Relaxed structures: LaB6

Films of LaB6 with (110) faces were cut to different thicknesses. Each has the bulk's composition, and bare surfaces. The in-plane lattice was held at the bulk's, and all atoms relaxed.

The (110) surface of LaB6 (Pm-3m), 5.8 Å film, relaxed in PBEsol (GPAW):
14
Lattice="4.1289 0 0 0 5.8391 0 0 0 17.6735" pbc="T T F"
B 2.064 0.862 6.514
B 2.064 4.977 6.514
B 0.823 0 7.351
B 3.306 0 7.351
La 0 2.92 7.362
B 2.064 0.845 8.277
B 2.064 4.994 8.277
B 2.064 2.075 9.397
B 2.064 3.764 9.397
La 0 0 10.311
B 0.823 2.92 10.323
B 3.306 2.92 10.323
B 2.064 2.057 11.159
B 2.064 3.782 11.159

The (110) surface of LaB6 (Pm-3m), 8.8 Å film, relaxed in PBEsol (GPAW):
21
Lattice="4.1289 0 0 0 5.8391 0 0 0 20.593" pbc="T T F"
B 2.064 0.859 6.506
B 2.064 4.98 6.506
B 0.823 0 7.341
B 3.306 0 7.341
La 0 2.92 7.363
B 2.064 0.851 8.272
B 2.064 4.988 8.272
B 2.064 2.045 9.42
B 2.064 3.794 9.42
La 0 0 10.297
B 0.825 2.92 10.297
B 3.304 2.92 10.297
B 2.064 2.045 11.173
B 2.064 3.794 11.173
B 2.064 0.851 12.321
B 2.064 4.988 12.321
La 0 2.92 13.23
B 0.823 0 13.252
B 3.306 0 13.252
B 2.064 0.859 14.087
B 2.064 4.98 14.087

The (110) surface of LaB6 (Pm-3m), 11.7 Å film, relaxed in PBEsol (GPAW):
28
Lattice="4.1289 0 0 0 5.8391 0 0 0 23.5126" pbc="T T F"
B 2.064 0.861 6.51
B 2.064 4.978 6.51
B 0.824 0 7.347
B 3.305 0 7.347
La 0 2.92 7.346
B 2.064 0.85 8.276
B 2.064 4.989 8.276
B 2.064 2.048 9.416
B 2.064 3.791 9.416
La 0 0 10.295
B 0.825 2.92 10.288
B 3.304 2.92 10.288
B 2.064 2.041 11.17
B 2.064 3.799 11.17
B 2.064 0.879 12.343
B 2.064 4.96 12.343
B 0.825 0 13.224
B 3.304 0 13.224
La 0 2.92 13.218
B 2.064 0.872 14.096
B 2.064 4.967 14.096
B 2.064 2.07 15.237
B 2.064 3.77 15.237
La 0 0 16.166
B 0.824 2.92 16.165
B 3.305 2.92 16.165
B 2.064 2.058 17.002
B 2.064 3.781 17.002
